Relaxed structures: CrB

Films of CrB with (001) faces were cut to different thicknesses. Each has the bulk's composition, and bare surfaces. The in-plane lattice was held at the bulk's, and all atoms relaxed.

The (001) surface of CrB (Cmcm), 10.1 Å film, spin-polarized, relaxed in PBEsol:
14
Lattice="4.147 0 0 -1.0094 2.7117 0 0 0 21.6809" pbc="T T F"
B -0.063 1.52 6.499
Cr 2.09 2.322 6.601
Cr 1.073 0.4 7.945
B 3.172 1.181 7.94
B -0.029 1.533 9.398
Cr 2.079 2.318 9.387
Cr 1.067 0.397 10.84
B 3.161 1.177 10.84
B -0.029 1.533 12.283
Cr 2.079 2.318 12.294
Cr 1.073 0.4 13.736
B 3.172 1.181 13.741
Cr 2.09 2.322 15.08
B -0.063 1.52 15.182

The (001) surface of CrB (Cmcm), 15.9 Å film, spin-polarized, relaxed in PBEsol:
22
Lattice="4.147 0 0 -1.0094 2.7117 0 0 0 27.4682" pbc="T T F"
B -0.064 1.52 6.497
Cr 2.088 2.321 6.596
Cr 1.071 0.399 7.945
B 3.17 1.18 7.94
B -0.03 1.532 9.395
Cr 2.078 2.317 9.388
Cr 1.064 0.396 10.837
B 3.165 1.178 10.839
B -0.027 1.534 12.286
Cr 2.08 2.318 12.291
Cr 1.063 0.396 13.734
B 3.171 1.18 13.734
B -0.027 1.534 15.182
Cr 2.08 2.318 15.178
Cr 1.064 0.396 16.631
B 3.165 1.178 16.629
B -0.03 1.532 18.073
Cr 2.078 2.317 18.08
Cr 1.071 0.399 19.523
B 3.17 1.18 19.529
Cr 2.088 2.321 20.872
B -0.064 1.52 20.971

The (001) surface of CrB (Cmcm), 21.7 Å film, spin-polarized, relaxed in PBEsol:
30
Lattice="4.147 0 0 -1.0094 2.7117 0 0 0 33.2555" pbc="T T F"
B -0.066 1.519 6.497
Cr 2.088 2.321 6.598
Cr 1.071 0.399 7.944
B 3.169 1.18 7.94
B -0.031 1.532 9.396
Cr 2.077 2.317 9.389
Cr 1.063 0.396 10.838
B 3.164 1.178 10.839
B -0.028 1.533 12.286
Cr 2.079 2.318 12.29
Cr 1.062 0.395 13.734
B 3.17 1.18 13.735
B -0.027 1.534 15.18
Cr 2.08 2.318 15.181
Cr 1.062 0.395 16.628
B 3.169 1.18 16.628
B -0.027 1.534 18.075
Cr 2.08 2.318 18.075
Cr 1.062 0.395 19.522
B 3.17 1.18 19.521
B -0.028 1.533 20.969
Cr 2.079 2.318 20.965
Cr 1.063 0.396 22.418
B 3.164 1.178 22.416
B -0.031 1.532 23.86
Cr 2.077 2.317 23.867
Cr 1.071 0.399 25.312
B 3.169 1.18 25.315
Cr 2.088 2.321 26.657
B -0.066 1.519 26.759
